Relaxed structures from a DFT study of Fe on B's site in BN (F-43m)

They can include metastable forms and reference structures, such as a clean host or a free molecule. Learned potentials proposed many of the starting structures, and made any amorphous part.

A periodic cell (B63FeN64, charge -1, atomic moments summing to 3.6 μB), relaxed in r2SCAN:
128
Lattice="-7.2194 0 7.2194 0 7.2194 7.2194 -7.2194 7.2194 0" pbc="T T T"
N -2.706 2.706 2.706
N -4.514 4.513 2.705
N -6.32 6.319 2.707
N -8.118 8.119 2.708
B -3.61 3.609 3.61
B -5.419 5.417 3.609
B -7.219 7.219 3.606
B -9.019 9.021 3.609
N -4.513 2.706 4.512
N -6.319 4.512 4.512
N -2.706 4.511 4.512
N -8.123 6.316 4.511
N -4.515 6.316 4.512
N -9.924 8.122 4.512
N -6.316 8.122 4.511
N -8.12 9.926 4.511
B -5.419 3.607 5.418
B -7.221 5.413 5.415
B -3.61 5.416 5.417
B -9.023 7.218 5.414
B -5.415 7.22 5.414
B -10.829 9.021 5.418
B -7.218 9.024 5.415
B -9.019 10.83 5.418
N -6.32 2.708 6.318
N -8.122 4.511 6.315
N -4.514 4.512 6.315
N -9.924 6.316 6.315
N -6.317 6.316 6.316
N -2.713 6.318 6.318
N -11.726 8.119 6.317
N -8.121 8.121 6.317
N -4.515 8.123 6.315
N -9.924 9.926 6.315
N -6.317 9.926 6.315
N -8.118 11.73 6.318
B -7.219 3.603 7.221
B -9.024 5.413 7.219
B -5.414 5.412 7.221
B -10.83 7.219 7.221
B -7.219 7.218 7.22
B -3.609 7.219 7.22
Fe 0 7.218 7.217
B -12.607 9.05 7.248
B -9.024 9.025 7.221
B -5.415 9.025 7.219
B -10.829 10.829 7.224
B -7.219 10.834 7.221
B -9.051 12.607 7.247
N -8.119 2.707 8.119
N -9.924 4.512 8.122
N -6.316 4.512 8.122
N -11.725 6.318 8.119
N -8.121 6.316 8.121
N -4.515 6.315 8.122
N -9.923 8.122 8.122
N -6.318 8.121 8.121
N -2.714 8.12 8.119
N -8.123 9.926 8.122
N -4.515 9.925 8.122
N -11.702 9.954 8.124
N -9.956 11.704 8.124
N -6.32 11.731 8.119
N -13.372 8.265 8.268
N -8.286 13.391 8.268
B -9.02 3.607 9.022
B -10.828 5.416 9.023
B -7.218 5.413 9.026
B -9.024 7.219 9.027
B -5.415 7.218 9.026
B -14.406 9.037 9.039
B -10.822 9.029 9.03
B -7.221 9.025 9.026
B -3.61 9.022 9.023
B -12.629 10.832 9.03
B -9.029 10.825 9.03
B -5.419 10.831 9.022
B -10.836 12.628 9.031
B -7.252 12.619 9.04
B -12.605 7.246 9.052
B -9.052 14.411 9.052
N -8.121 4.512 9.925
N -9.924 6.314 9.925
N -6.316 6.316 9.925
N -8.122 8.122 9.925
N -4.514 8.123 9.925
N -13.535 9.948 9.948
N -9.926 9.927 9.927
N -6.318 9.926 9.925
N -11.732 11.73 9.927
N -8.123 11.709 9.948
N -11.701 8.124 9.954
N -9.957 13.533 9.953
B -9.02 5.416 10.832
B -10.829 7.222 10.83
B -7.219 7.219 10.836
B -12.628 9.028 10.834
B -9.029 9.028 10.826
B -5.419 9.021 10.832
B -14.43 10.828 10.829
B -10.829 10.829 10.83
B -7.229 10.829 10.829
B -12.629 12.629 10.826
B -9.03 12.629 10.834
B -10.829 14.434 10.83
N -8.119 6.318 11.729
N -9.956 8.125 11.703
N -6.32 8.12 11.73
N -11.732 9.928 11.729
N -8.124 9.949 11.708
N -13.534 11.708 11.708
N -9.926 11.729 11.729
N -11.701 13.532 11.702
B -9.053 7.247 12.608
B -10.836 9.029 12.63
B -7.253 9.039 12.62
B -12.628 10.825 12.63
B -9.03 10.832 12.631
B -14.405 12.618 12.619
B -10.822 12.628 12.63
B -12.606 14.409 12.607
N -8.289 8.27 13.388
N -13.369 13.387 13.388
N -9.957 9.954 13.533
N -11.7 11.703 13.532
B -9.052 9.05 14.411
B -10.829 10.828 14.435
B -12.605 12.606 14.411

A periodic cell (B63FeN64, charge +1), relaxed in r2SCAN:
128
Lattice="-7.2194 0 7.2194 0 7.2194 7.2194 -7.2194 7.2194 0" pbc="T T T"
B -3.613 3.609 0.002
Fe -7.223 7.219 0.014
B -1.845 0.005 1.84
B -3.618 1.808 1.808
B -0.006 1.841 1.84
B -5.413 3.605 1.808
B -1.811 3.615 1.808
B -7.218 5.377 1.841
B -3.607 5.41 1.808
B -5.38 7.214 1.84
N -2.71 2.707 2.706
N -4.514 4.511 2.706
N -6.32 6.316 2.708
N -8.124 8.122 2.708
B -3.614 0.005 3.61
B -5.414 1.808 3.605
B -1.811 1.808 3.615
B -7.218 3.609 3.611
B -3.611 3.609 3.61
B -0.007 3.611 3.611
B -9.028 5.412 3.619
B -5.413 5.41 3.615
B -1.811 5.411 3.604
B -7.222 7.219 3.616
B -3.612 7.214 3.611
B -5.416 9.026 3.619
N -4.514 2.707 4.51
N -6.319 4.512 4.51
N -2.71 4.512 4.511
N -8.124 6.317 4.512
N -4.515 6.315 4.511
N -9.929 8.122 4.511
N -6.32 8.121 4.512
N -8.126 9.926 4.511
B -5.385 0.005 5.381
B -7.218 1.837 5.38
B -3.607 1.809 5.411
B -9.028 3.617 5.414
B -5.414 3.614 5.411
B -1.811 3.604 5.411
B -10.825 5.412 5.414
B -7.22 5.415 5.416
B -3.618 5.411 5.411
B -0.005 5.383 5.382
B -9.025 7.22 5.417
B -5.418 7.218 5.416
B -1.84 7.214 5.381
B -7.223 9.023 5.416
B -3.62 9.026 5.415
B -5.415 10.821 5.415
N -6.32 2.71 6.315
N -8.124 4.513 6.316
N -4.516 4.512 6.314
N -9.929 6.316 6.315
N -6.32 6.317 6.316
N -2.713 6.316 6.314
N -11.73 8.122 6.315
N -8.124 8.121 6.316
N -4.515 8.121 6.316
N -9.929 9.926 6.315
N -6.32 9.926 6.316
N -8.124 11.729 6.315
B -5.382 1.839 7.211
B -7.222 3.615 7.219
B -3.613 3.61 7.212
B -9.025 5.416 7.221
B -5.418 5.416 7.218
B -1.842 5.38 7.211
B -10.825 7.219 7.219
B -7.222 7.219 7.22
B -3.618 7.219 7.22
B -9.025 9.022 7.218
B -5.418 9.023 7.221
B -1.843 9.059 7.22
B -7.222 10.823 7.219
B -5.382 12.599 7.22
N -8.124 2.709 8.12
N -9.929 4.512 8.12
N -6.32 4.513 8.12
N -11.73 6.316 8.12
N -8.124 6.317 8.12
N -4.515 6.317 8.12
N -9.929 8.123 8.121
N -6.32 8.121 8.12
N -2.713 8.123 8.121
N -11.719 9.942 8.125
N -8.124 9.926 8.121
N -4.515 9.926 8.121
N -9.944 11.716 8.125
N -6.319 11.729 8.12
N -13.432 8.227 8.224
N -8.231 13.431 8.225
B -5.416 3.619 9.027
B -7.223 5.416 9.023
B -3.622 5.414 9.027
B -9.025 7.218 9.023
B -5.418 7.221 9.023
B -10.822 9.025 9.027
B -7.22 9.023 9.023
B -9.027 10.819 9.027
N -8.125 4.512 9.925
N -9.929 6.316 9.925
N -6.32 6.317 9.925
N -11.719 8.124 9.941
N -8.124 8.122 9.925
N -4.516 8.123 9.925
N -13.537 9.942 9.941
N -9.928 9.926 9.926
N -6.319 9.927 9.925
N -11.734 11.731 9.927
N -8.126 11.716 9.941
N -9.945 13.534 9.941
B -5.416 5.413 10.821
B -7.222 7.219 10.823
B -9.028 9.025 10.822
B -10.831 10.829 10.83
N -8.124 6.316 11.727
N -9.942 8.124 11.717
N -6.319 8.122 11.727
N -11.734 9.927 11.731
N -8.127 9.94 11.717
N -13.537 11.719 11.717
N -9.929 11.731 11.732
N -11.721 13.534 11.717
N -8.222 8.219 13.436
N -13.44 13.439 13.436
N -9.943 9.94 13.535
N -11.72 11.718 13.535

A periodic cell (B63FeN64, charge -3, atomic moments summing to 2 μB), relaxed in r2SCAN:
128
Lattice="-7.2194 0 7.2194 0 7.2194 7.2194 -7.2194 7.2194 0" pbc="T T T"
N -2.705 2.705 2.706
N -4.514 4.513 2.705
N -6.319 6.32 2.714
N -8.118 8.118 2.713
B -3.61 3.609 3.612
B -5.423 5.422 3.611
B -7.219 7.219 3.607
B -9.015 9.015 3.611
N -4.513 2.706 4.513
N -6.318 4.512 4.513
N -2.706 4.512 4.513
N -8.123 6.315 4.513
N -4.514 6.317 4.513
N -9.926 8.12 4.513
N -6.315 8.124 4.513
N -8.12 9.925 4.512
B -5.421 3.607 5.421
B -7.223 5.412 5.411
B -3.606 5.421 5.42
B -9.026 7.216 5.411
B -5.412 7.222 5.411
B -10.832 9.016 5.421
B -7.217 9.025 5.411
B -9.017 10.83 5.421
N -6.319 2.714 6.318
N -8.123 4.512 6.315
N -4.513 4.514 6.317
N -9.926 6.316 6.316
N -6.317 6.316 6.317
N -2.713 6.319 6.318
N -11.727 8.118 6.318
N -8.121 8.12 6.318
N -4.513 8.123 6.316
N -9.925 9.925 6.317
N -6.315 9.925 6.314
N -8.119 11.723 6.318
B -7.221 3.601 7.225
B -9.027 5.412 7.22
B -5.411 5.411 7.228
B -10.838 7.218 7.225
B -7.219 7.218 7.223
B -3.601 7.22 7.224
B -9.028 9.027 7.227
B -5.412 9.026 7.221
B -10.829 10.829 7.234
B -7.217 10.836 7.225
B -12.63 9.03 7.258
B -9.028 12.627 7.258
N -8.12 2.713 8.118
N -9.925 4.513 8.12
N -6.315 4.512 8.124
N -11.727 6.319 8.119
N -8.121 6.317 8.12
N -4.512 6.315 8.123
N -9.926 8.122 8.123
N -6.318 8.12 8.121
N -2.712 8.119 8.118
N -8.124 9.925 8.124
N -4.512 9.924 8.12
N -11.703 9.954 8.125
N -9.955 11.704 8.124
N -6.319 11.724 8.118
N -13.383 8.28 8.277
N -8.275 13.377 8.277
B -9.016 3.607 9.015
B -10.832 5.422 9.015
B -7.218 5.411 9.026
B -12.64 7.249 9.021
B -9.027 7.22 9.026
B -5.411 7.217 9.025
B -14.411 9.021 9.02
B -10.83 9.03 9.03
B -7.221 9.027 9.026
B -3.607 9.016 9.015
B -12.628 10.827 9.031
B -9.031 10.83 9.031
B -5.423 10.83 9.015
B -10.828 12.627 9.03
B -7.247 12.637 9.021
B -9.019 14.408 9.021
N -8.121 4.513 9.925
N -9.926 6.317 9.924
N -6.315 6.315 9.925
N -8.123 8.123 9.925
N -4.513 8.12 9.924
N -9.928 9.926 9.927
N -6.317 9.925 9.925
N -11.731 11.73 9.928
N -11.704 8.125 9.954
N -13.532 9.953 9.956
N -8.126 11.704 9.955
N -9.954 13.532 9.954
B -9.018 5.421 10.837
B -10.831 7.23 10.832
B -7.219 7.219 10.842
B -12.628 9.03 10.832
B -9.03 9.03 10.833
B -5.42 9.017 10.837
B -14.427 10.826 10.831
B -10.829 10.828 10.834
B -7.232 10.832 10.831
B -12.628 12.627 10.833
B -9.03 12.627 10.832
B -10.826 14.426 10.831
N -8.121 6.318 11.727
N -9.955 8.125 11.701
N -6.318 8.12 11.727
N -11.73 9.927 11.73
N -8.125 9.956 11.7
N -13.533 11.702 11.7
N -9.928 11.73 11.73
N -11.702 13.532 11.701
B -9.035 7.253 12.627
B -10.829 9.032 12.629
B -7.252 9.037 12.627
B -12.625 10.829 12.628
B -9.033 10.828 12.628
B -14.406 12.62 12.627
B -10.829 12.625 12.629
B -12.624 14.404 12.627
N -8.288 8.293 13.373
N -13.37 13.363 13.373
N -9.958 9.957 13.534
N -11.7 11.7 13.533
Fe -7.219 7.219 14.399
B -9.019 9.022 14.417
B -10.829 10.829 14.427
B -12.639 12.636 14.418

A periodic cell (B63FeN64, charge -2, atomic moments summing to 2.5 μB), relaxed in r2SCAN:
128
Lattice="-7.2194 0 7.2194 0 7.2194 7.2194 -7.2194 7.2194 0" pbc="T T T"
N -2.706 2.705 2.706
N -4.514 4.513 2.705
N -6.319 6.319 2.711
N -8.119 8.118 2.711
B -3.61 3.609 3.611
B -5.421 5.421 3.607
B -7.219 7.219 3.603
B -9.017 9.017 3.607
N -4.513 2.706 4.513
N -6.318 4.513 4.512
N -2.706 4.512 4.513
N -8.124 6.314 4.512
N -4.514 6.317 4.512
N -9.925 8.12 4.512
N -6.315 8.123 4.512
N -8.121 9.924 4.512
B -5.421 3.607 5.421
B -7.222 5.412 5.414
B -3.607 5.421 5.421
B -9.026 7.216 5.414
B -5.413 7.222 5.414
B -10.832 9.016 5.422
B -7.217 9.025 5.414
B -9.017 10.831 5.421
N -6.318 2.712 6.318
N -8.123 4.512 6.315
N -4.513 4.513 6.316
N -9.927 6.315 6.315
N -6.317 6.317 6.317
N -2.712 6.318 6.318
N -11.727 8.119 6.318
N -8.121 8.121 6.317
N -4.512 8.123 6.315
N -9.926 9.925 6.315
N -6.316 9.926 6.314
N -8.12 11.726 6.318
B -7.218 3.6 7.221
B -9.026 5.412 7.218
B -5.412 5.412 7.223
B -10.838 7.22 7.221
B -7.219 7.218 7.221
B -3.6 7.218 7.221
B -9.027 9.026 7.222
B -5.413 9.026 7.218
B -10.829 10.829 7.228
B -7.22 10.837 7.221
B -12.626 9.032 7.254
B -9.032 12.625 7.254
N -8.119 2.712 8.118
N -9.925 4.513 8.12
N -6.315 4.513 8.123
N -11.727 6.319 8.119
N -8.122 6.317 8.121
N -4.512 6.314 8.123
N -9.926 8.123 8.123
N -6.317 8.121 8.121
N -2.712 8.118 8.119
N -8.124 9.925 8.123
N -4.513 9.925 8.12
N -11.703 9.954 8.123
N -9.954 11.703 8.123
N -6.319 11.726 8.118
N -13.381 8.278 8.282
N -8.277 13.379 8.282
B -9.018 3.606 9.019
B -10.832 5.42 9.019
B -7.217 5.412 9.027
B -9.026 7.221 9.027
B -5.412 7.216 9.027
B -12.626 7.253 9.035
B -14.406 9.032 9.035
B -10.83 9.03 9.031
B -7.222 9.026 9.027
B -3.606 9.018 9.019
B -12.628 10.828 9.032
B -9.03 10.829 9.032
B -5.42 10.831 9.019
B -10.829 12.627 9.032
B -7.252 12.625 9.036
B -9.031 14.405 9.035
N -8.122 4.513 9.924
N -9.925 6.316 9.924
N -6.315 6.315 9.926
N -8.123 8.123 9.926
N -4.513 8.121 9.924
N -9.927 9.927 9.926
N -6.316 9.925 9.924
N -11.731 11.73 9.926
N -11.703 8.123 9.954
N -13.535 9.955 9.954
N -8.124 11.702 9.954
N -9.954 13.534 9.954
B -9.019 5.42 10.833
B -10.829 7.228 10.83
B -7.219 7.219 10.84
B -12.628 9.03 10.829
B -9.03 9.03 10.829
B -5.42 9.018 10.833
B -14.43 10.829 10.83
B -10.829 10.829 10.83
B -7.229 10.829 10.83
B -12.627 12.627 10.829
B -9.03 12.627 10.83
B -10.829 14.429 10.83
N -8.12 6.318 11.726
N -9.955 8.123 11.702
N -6.319 8.12 11.727
N -11.731 9.927 11.73
N -8.124 9.955 11.702
N -13.534 11.702 11.702
N -9.927 11.73 11.73
N -11.703 13.533 11.702
B -9.035 7.252 12.626
B -10.83 9.03 12.629
B -7.253 9.035 12.626
B -12.627 10.828 12.629
B -9.031 10.829 12.629
B -14.405 12.622 12.626
B -10.828 12.627 12.629
B -12.623 14.404 12.626
N -8.287 8.287 13.375
N -13.372 13.37 13.375
N -9.955 9.955 13.534
N -11.702 11.702 13.534
Fe -7.219 7.219 14.422
B -9.034 9.034 14.407
B -10.829 10.828 14.429
B -12.623 12.622 14.406

A periodic cell (B63FeN64, atomic moments summing to 0.9 μB), relaxed in r2SCAN:
128
Lattice="-7.2194 0 7.2194 0 7.2194 7.2194 -7.2194 7.2194 0" pbc="T T T"
B -3.615 1.805 1.81
B -1.805 3.615 1.81
B -3.604 5.414 1.81
N -2.708 2.708 2.708
N -4.511 4.51 2.708
N -6.315 6.315 2.705
N -8.123 8.123 2.705
B -5.416 1.803 3.617
B -1.806 1.806 3.612
B -7.222 3.613 3.609
B -3.61 3.609 3.614
B -9.025 5.414 3.614
B -5.413 5.412 3.612
B -1.803 5.416 3.617
B -10.825 7.217 3.609
B -7.219 7.219 3.605
B -3.613 7.221 3.61
B -5.414 9.024 3.614
B -7.217 10.825 3.609
N -4.513 2.706 4.516
N -6.317 4.513 4.512
N -2.706 4.512 4.515
N -8.12 6.318 4.51
N -4.513 6.316 4.512
N -9.925 8.122 4.512
N -6.319 8.12 4.51
N -8.122 9.925 4.512
B -9.032 3.62 5.413
B -5.415 3.612 5.417
B -10.818 5.406 5.413
B -7.22 5.414 5.416
B -3.612 5.415 5.416
B -9.024 7.218 5.416
B -5.414 7.22 5.415
B -10.826 9.022 5.416
B -7.218 9.023 5.416
B -3.621 9.031 5.412
B -9.023 10.825 5.417
B -5.407 10.818 5.412
N -6.32 2.71 6.318
N -8.122 4.513 6.318
N -4.513 4.513 6.316
N -9.925 6.316 6.318
N -6.317 6.317 6.316
N -2.71 6.319 6.318
N -11.729 8.118 6.318
N -8.121 8.12 6.316
N -4.513 8.122 6.318
N -9.926 9.925 6.316
N -6.317 9.925 6.317
N -8.118 11.727 6.318
B -7.223 3.61 7.224
B -3.609 3.609 7.219
B -9.025 5.413 7.223
B -5.416 5.415 7.221
B -10.829 7.215 7.224
B -7.219 7.219 7.222
B -3.61 7.222 7.224
B -12.612 9.046 7.231
B -9.023 9.022 7.221
B -5.414 9.025 7.223
B -7.216 10.828 7.225
B -9.045 12.611 7.231
N -8.127 2.713 8.124
N -9.927 4.511 8.125
N -6.318 4.513 8.122
N -11.726 6.311 8.124
N -8.122 6.317 8.122
N -4.514 6.317 8.122
N -9.925 8.12 8.122
N -6.317 8.121 8.122
N -2.713 8.127 8.124
N -11.716 9.942 8.121
N -8.121 9.924 8.122
N -4.511 9.926 8.125
N -9.942 11.716 8.122
N -6.311 11.725 8.124
N -13.442 8.217 8.221
N -8.217 13.439 8.222
B -5.414 3.614 9.026
B -7.22 5.415 9.028
B -3.614 5.413 9.027
B -12.611 7.226 9.046
B -9.023 7.218 9.028
B -5.416 7.22 9.028
B -14.431 9.047 9.045
B -10.824 9.024 9.026
B -7.218 9.022 9.028
B -9.025 10.824 9.026
B -5.415 10.823 9.029
B -7.227 12.61 9.046
B -9.047 14.431 9.045
N -8.121 4.514 9.931
N -9.924 6.317 9.931
N -6.317 6.316 9.929
N -11.717 8.123 9.939
N -8.122 8.121 9.929
N -4.514 8.12 9.931
N -13.535 9.94 9.939
N -9.928 9.927 9.922
N -6.317 9.923 9.932
N -11.731 11.73 9.922
N -8.123 11.716 9.939
N -9.941 13.534 9.938
B -7.219 7.219 10.838
B -9.03 9.03 10.822
B -10.829 10.829 10.827
B -12.628 12.627 10.822
N -8.117 6.321 11.744
N -9.95 8.128 11.708
N -6.322 8.117 11.744
N -11.732 9.925 11.725
N -8.128 9.951 11.708
N -13.53 11.706 11.708
N -9.925 11.732 11.726
N -11.707 13.529 11.708
B -9.064 7.244 12.612
B -7.246 9.065 12.613
B -14.412 12.592 12.612
B -12.593 14.412 12.612
N -8.281 8.282 13.425
N -13.377 13.375 13.424
N -9.956 9.955 13.534
N -11.701 11.701 13.534
Fe -7.219 7.219 14.367
B -9.067 9.067 14.426
B -10.829 10.828 14.435
B -12.591 12.589 14.425

A periodic cell (B63FeN64, atomic moments summing to 2.7 μB), relaxed in r2SCAN:
128
Lattice="-7.2194 0 7.2194 0 7.2194 7.2194 -7.2194 7.2194 0" pbc="T T T"
B -3.607 1.803 1.804
B -7.221 5.38 1.841
B -3.613 5.415 1.804
B -9.04 7.21 1.839
B -5.399 7.228 1.839
B -7.217 9.057 1.842
N -2.707 2.707 2.707
N -4.512 4.511 2.707
N -6.316 6.314 2.718
N -8.123 8.123 2.718
B -7.218 3.61 3.61
B -3.609 3.609 3.611
B -0.001 3.608 3.61
B -9.026 5.41 3.618
B -5.411 5.413 3.617
B -10.828 7.218 3.61
B -7.219 7.219 3.616
B -3.611 7.22 3.61
B -9.028 9.025 3.617
B -5.413 9.028 3.618
N -4.513 2.706 4.513
N -6.314 4.512 4.514
N -2.706 4.512 4.513
N -8.123 6.316 4.515
N -4.508 6.316 4.515
N -9.93 8.122 4.515
N -6.316 8.121 4.515
N -8.125 9.926 4.514
B -3.614 1.803 5.418
B -9.027 3.616 5.411
B -5.413 3.612 5.417
B -7.219 5.414 5.417
B -3.605 5.415 5.418
B -9.027 7.219 5.417
B -5.412 7.219 5.417
B -7.22 9.024 5.417
B -9.026 10.825 5.417
B -5.411 10.822 5.411
N -6.319 2.712 6.317
N -8.123 4.514 6.316
N -4.509 4.513 6.317
N -9.929 6.316 6.317
N -6.316 6.317 6.317
N -2.697 6.321 6.319
N -11.741 8.117 6.319
N -8.122 8.12 6.317
N -4.509 8.121 6.317
N -9.929 9.924 6.317
N -6.315 9.924 6.316
N -8.119 11.725 6.317
B -5.402 1.832 7.231
B -7.221 3.613 7.221
B -3.61 3.609 7.219
B -9.027 5.415 7.221
B -5.413 5.415 7.22
B -10.835 7.218 7.221
B -7.219 7.219 7.221
B -3.603 7.22 7.221
B -9.026 9.022 7.22
B -5.412 9.023 7.221
B -7.218 10.825 7.221
B -9.037 12.606 7.232
N -8.123 2.715 8.122
N -9.93 4.514 8.122
N -6.316 4.514 8.121
N -11.739 6.317 8.118
N -8.122 6.317 8.12
N -4.509 6.317 8.121
N -9.929 8.121 8.121
N -6.316 8.12 8.121
N -2.699 8.12 8.118
N -11.717 9.943 8.125
N -8.123 9.924 8.121
N -4.509 9.924 8.122
N -9.941 11.714 8.125
N -6.316 11.722 8.122
N -13.439 8.247 8.263
N -8.219 13.41 8.262
B -9.026 3.614 9.024
B -5.414 3.616 9.03
B -7.22 5.415 9.025
B -9.026 7.218 9.024
B -5.412 7.219 9.024
B -10.825 9.025 9.029
B -7.218 9.023 9.024
B -9.024 10.822 9.03
B -5.412 10.823 9.025
B -10.833 12.632 9.028
N -8.124 4.513 9.925
N -9.929 6.316 9.924
N -6.316 6.316 9.923
N -11.715 8.123 9.944
N -8.123 8.122 9.923
N -4.509 8.121 9.924
N -13.538 9.948 9.948
N -9.928 9.926 9.924
N -6.314 9.925 9.925
N -11.73 11.731 9.924
N -8.12 11.709 9.948
N -9.942 13.534 9.945
B -9.026 5.415 10.826
B -5.412 5.409 10.821
B -7.219 7.219 10.825
B -9.027 9.029 10.822
B -5.413 9.023 10.826
B -10.829 10.828 10.829
N -8.121 6.317 11.722
N -9.946 8.125 11.708
N -6.318 8.121 11.722
N -11.731 9.926 11.73
N -8.122 9.951 11.705
N -13.536 11.706 11.705
N -9.927 11.731 11.73
N -11.712 13.532 11.709
B -9.043 7.238 12.6
B -10.833 9.028 12.632
B -7.232 9.059 12.598
B -14.426 12.598 12.598
B -10.825 12.629 12.632
B -12.615 14.419 12.601
N -8.243 8.27 13.396
N -13.415 13.387 13.395
N -9.947 9.949 13.534
N -11.711 11.708 13.534
Fe -7.219 7.219 14.42
B -9.045 9.059 14.419
B -10.829 10.828 14.435
B -12.613 12.598 14.419

A periodic cell (B63FeN64, atomic moments summing to 4.6 μB), relaxed in r2SCAN:
128
Lattice="-7.2194 0 7.2194 0 7.2194 7.2194 -7.2194 7.2194 0" pbc="T T T"
B -3.61 3.609 -0.001
Fe -7.219 7.219 0.007
B -3.612 1.805 1.806
B -5.414 3.607 1.806
B -1.805 3.612 1.806
B -3.608 5.414 1.806
N -2.707 2.707 2.706
N -4.512 4.512 2.706
N -6.318 6.317 2.71
N -8.121 8.12 2.71
B -5.414 1.805 3.608
B -7.219 3.609 3.611
B -3.609 3.609 3.61
B -9.027 5.41 3.618
B -5.414 5.413 3.613
B -1.805 5.413 3.608
B -10.829 7.219 3.611
B -7.219 7.219 3.613
B -3.61 7.219 3.611
B -9.025 9.024 3.612
B -5.411 9.027 3.618
B -7.219 10.829 3.611
N -4.512 2.707 4.511
N -6.316 4.513 4.512
N -2.707 4.511 4.511
N -8.122 6.316 4.512
N -4.513 6.316 4.512
N -9.926 8.122 4.512
N -6.316 8.122 4.513
N -8.123 9.925 4.512
B -9.027 3.616 5.412
B -5.414 3.611 5.414
B -10.822 5.41 5.412
B -7.219 5.414 5.416
B -3.612 5.414 5.415
B -9.024 7.219 5.416
B -5.415 7.218 5.416
B -10.827 9.024 5.414
B -7.219 9.023 5.416
B -3.616 9.027 5.412
B -9.025 10.826 5.414
B -5.411 10.822 5.412
N -6.318 2.711 6.317
N -8.123 4.513 6.316
N -4.513 4.512 6.315
N -9.926 6.316 6.316
N -6.317 6.317 6.316
N -2.71 6.317 6.317
N -11.728 8.121 6.317
N -8.121 8.121 6.316
N -4.513 8.122 6.315
N -9.926 9.925 6.315
N -6.316 9.925 6.316
N -8.121 11.727 6.317
B -7.219 3.612 7.22
B -3.61 3.609 7.219
B -9.024 5.415 7.221
B -5.415 5.414 7.219
B -10.827 7.219 7.22
B -7.219 7.219 7.22
B -3.612 7.218 7.22
B -9.024 9.023 7.219
B -5.415 9.023 7.221
B -12.603 9.055 7.232
B -7.22 10.826 7.22
B -9.055 12.602 7.232
N -8.121 2.711 8.119
N -9.926 4.512 8.121
N -6.316 4.513 8.121
N -11.728 6.317 8.12
N -8.121 6.317 8.121
N -4.513 6.316 8.121
N -9.925 8.122 8.121
N -6.317 8.121 8.121
N -2.71 8.12 8.119
N -11.709 9.948 8.123
N -8.123 9.925 8.121
N -4.513 9.925 8.122
N -9.949 11.708 8.123
N -6.318 11.726 8.12
N -13.397 8.262 8.261
N -8.261 13.395 8.261
B -5.411 3.617 9.029
B -7.219 5.414 9.024
B -3.617 5.411 9.028
B -9.024 7.218 9.024
B -5.415 7.219 9.024
B -10.822 9.027 9.029
B -7.219 9.023 9.024
B -9.027 10.821 9.029
B -12.602 7.231 9.057
B -14.426 9.056 9.057
B -7.232 12.6 9.057
B -9.056 14.425 9.057
N -8.122 4.512 9.925
N -9.926 6.315 9.925
N -6.316 6.316 9.925
N -11.709 8.123 9.948
N -8.122 8.122 9.924
N -4.513 8.122 9.925
N -13.535 9.949 9.949
N -9.927 9.926 9.926
N -6.316 9.925 9.925
N -11.731 11.731 9.926
N -8.123 11.708 9.949
N -9.949 13.534 9.949
B -5.411 5.411 10.823
B -7.219 7.219 10.827
B -9.027 9.027 10.823
B -10.829 10.828 10.83
N -8.121 6.317 11.726
N -9.948 8.122 11.709
N -6.317 8.121 11.726
N -11.731 9.927 11.731
N -8.123 9.947 11.709
N -13.535 11.709 11.709
N -9.927 11.731 11.731
N -11.71 13.534 11.709
B -9.054 7.232 12.603
B -7.232 9.054 12.603
B -14.426 12.602 12.603
B -12.604 14.425 12.603
N -8.257 8.257 13.398
N -13.401 13.399 13.397
N -9.948 9.948 13.535
N -11.71 11.709 13.535
B -9.054 9.055 14.424
B -12.603 12.602 14.425
